Relaxed structures: ZnV2O4

In ZnV2O4, one V atom in 8 was replaced by Ni or Cd. All runs used one cell of 28 atoms, in which the atoms and the lattice relaxed.

Ni substituting for V in ZnV2O4 (I41/amd), 1 in 8, spin-polarized, not the ground state, relaxed in r2SCAN (doubtful: the cell's symmetry or starting geometry may have kept it from a lower structure):
{"group": "P2/m", "cell": {"a": 5.926, "b": 5.903, "c": 8.375, "beta": 90.17}, "sites": [["Ni", "1d", 0.5, 0, 0], ["O", "2m", 0.0138, 0, 0.2395], ["O", "2m", 0.4699, 0, 0.2455], ["O", "2n", 0.0161, 0.5, 0.2628], ["O", "2n", 0.4777, 0.5, 0.2588], ["O", "4o", 0.2427, 0.2322, 0.0115], ["O", "4o", 0.252, 0.271, 0.4893], ["V", "1a", 0, 0, 0], ["V", "1f", 0, 0.5, 0.5], ["V", "1h", 0.5, 0.5, 0.5], ["V", "4o", 0.2477, 0.2498, 0.2471], ["Zn", "2m", 0.2569, 0, 0.6258], ["Zn", "2n", 0.2531, 0.5, 0.8774]]}

Ni substituting for V in ZnV2O4 (I41/amd), 1 in 8, spin-polarized, not the ground state, relaxed in PBEsol:
{"group": "P2/m", "cell": {"a": 5.901, "b": 5.861, "c": 8.301, "beta": 90.4}, "sites": [["Ni", "1d", 0.5, 0, 0], ["O", "2m", 0.0135, 0, 0.2411], ["O", "2m", 0.4686, 0, 0.2453], ["O", "2n", 0.0126, 0.5, 0.2603], ["O", "2n", 0.4758, 0.5, 0.2592], ["O", "4o", 0.2432, 0.232, 0.0129], ["O", "4o", 0.2498, 0.2702, 0.4913], ["V", "1a", 0, 0, 0], ["V", "1f", 0, 0.5, 0.5], ["V", "1h", 0.5, 0.5, 0.5], ["V", "4o", 0.2438, 0.2501, 0.2495], ["Zn", "2m", 0.2587, 0, 0.6278], ["Zn", "2n", 0.2569, 0.5, 0.8788]]}

Ni substituting for V in ZnV2O4 (I41/amd), 1 in 8, spin-polarized, not the ground state, relaxed in HSE06:
{"group": "P2/m", "cell": {"a": 5.944, "b": 5.944, "c": 8.378, "beta": 90.14}, "sites": [["Ni", "1g", 0.5, 0, 0.5], ["O", "2m", 0.0095, 0, 0.2698], ["O", "2m", 0.4669, 0, 0.2545], ["O", "2n", 0.0226, 0.5, 0.2374], ["O", "2n", 0.4785, 0.5, 0.2423], ["O", "4o", 0.2352, 0.2272, 0.4924], ["O", "4o", 0.2513, 0.272, 0.0118], ["V", "1b", 0, 0.5, 0], ["V", "1c", 0, 0, 0.5], ["V", "1e", 0.5, 0.5, 0], ["V", "4o", 0.2501, 0.2495, 0.2538], ["Zn", "2m", 0.2587, 0, 0.8762], ["Zn", "2n", 0.2486, 0.5, 0.6256]]}

Cd substituting for V in ZnV2O4 (I41/amd), 1 in 8, spin-polarized, not the ground state, relaxed in r2SCAN (doubtful: the cell's symmetry or starting geometry may have kept it from a lower structure):
{"group": "P2/m", "cell": {"a": 6.056, "b": 5.981, "c": 8.34, "beta": 91.44}, "sites": [["Cd", "1d", 0.5, 0, 0], ["O", "2m", 0.0102, 0, 0.2407], ["O", "2m", 0.4514, 0, 0.2721], ["O", "2n", 0.0169, 0.5, 0.2646], ["O", "2n", 0.4779, 0.5, 0.2617], ["O", "4o", 0.227, 0.2453, 0.0207], ["O", "4o", 0.2487, 0.2777, 0.4959], ["V", "1a", 0, 0, 0], ["V", "1f", 0, 0.5, 0.5], ["V", "1h", 0.5, 0.5, 0.5], ["V", "4o", 0.2428, 0.2526, 0.2551], ["Zn", "2m", 0.255, 0, 0.6231], ["Zn", "2n", 0.2522, 0.5, 0.8763]]}

Cd substituting for V in ZnV2O4 (I41/amd), 1 in 8, spin-polarized, not the ground state, relaxed in PBEsol:
{"group": "P2/m", "cell": {"a": 6.029, "b": 5.878, "c": 8.354, "beta": 91.68}, "sites": [["Cd", "1d", 0.5, 0, 0], ["O", "2m", 0.0102, 0, 0.2436], ["O", "2m", 0.4478, 0, 0.2693], ["O", "2n", 0.0044, 0.5, 0.2647], ["O", "2n", 0.4731, 0.5, 0.2601], ["O", "4o", 0.2238, 0.2457, 0.0213], ["O", "4o", 0.2473, 0.2767, 0.4962], ["V", "1a", 0, 0, 0], ["V", "1f", 0, 0.5, 0.5], ["V", "1h", 0.5, 0.5, 0.5], ["V", "4o", 0.2356, 0.2569, 0.2558], ["Zn", "2m", 0.2602, 0, 0.626], ["Zn", "2n", 0.2598, 0.5, 0.8775]]}

Cd substituting for V in ZnV2O4 (I41/amd), 1 in 8, spin-polarized, not the ground state, relaxed in HSE06:
{"group": "P2/m", "cell": {"a": 6.043, "b": 6.025, "c": 8.388, "beta": 91.0}, "sites": [["Cd", "1d", 0.5, 0, 0], ["O", "2m", 0.0131, 0, 0.2406], ["O", "2m", 0.4543, 0, 0.2721], ["O", "2n", 0.0244, 0.5, 0.2674], ["O", "2n", 0.4887, 0.5, 0.273], ["O", "4o", 0.2282, 0.2451, 0.0215], ["O", "4o", 0.2554, 0.2819, 0.4959], ["V", "1a", 0, 0, 0], ["V", "1f", 0, 0.5, 0.5], ["V", "1h", 0.5, 0.5, 0.5], ["V", "4o", 0.248, 0.2501, 0.2545], ["Zn", "2m", 0.2528, 0, 0.6236], ["Zn", "2n", 0.2393, 0.5, 0.8781]]}
